Relaxed structures: In2Te3

Biaxial strain was applied to a sheet of In2Te3 in its plane. Positive strain is tensile. Only the atoms relaxed in the strained cells.

A sheet of In2Te3, -2% biaxial strain in its plane, relaxed in PBEsol (GPAW):
5
Lattice="4.0878 0 0 -2.0439 3.5402 0 0 0 19.8831" pbc="T T F"
Te 2.044 1.18 6.38
In 0 2.36 7.956
Te 0 0 9.942
In 2.044 1.18 11.927
Te 0 2.36 13.503

A sheet of In2Te3, -1% biaxial strain in its plane, relaxed in PBEsol (GPAW):
5
Lattice="4.1295 0 0 -2.0648 3.5763 0 0 0 19.8831" pbc="T T F"
Te 2.065 1.192 6.412
In 0 2.384 7.963
Te 0 0 9.942
In 2.065 1.192 11.92
Te 0 2.384 13.471

A sheet of In2Te3, +1% biaxial strain in its plane, relaxed in PBEsol (GPAW):
5
Lattice="4.213 0 0 -2.1065 3.6485 0 0 0 19.8831" pbc="T T F"
Te 2.106 1.216 6.472
In 0 2.432 7.978
Te 0 0 9.942
In 2.106 1.216 11.905
Te 0 2.432 13.411

A sheet of In2Te3, +2% biaxial strain in its plane, relaxed in PBEsol (GPAW):
5
Lattice="4.2547 0 0 -2.1273 3.6847 0 0 0 19.8831" pbc="T T F"
Te 2.127 1.228 6.502
In 0 2.456 7.985
Te 0 0 9.942
In 2.127 1.228 11.898
Te 0 2.456 13.381
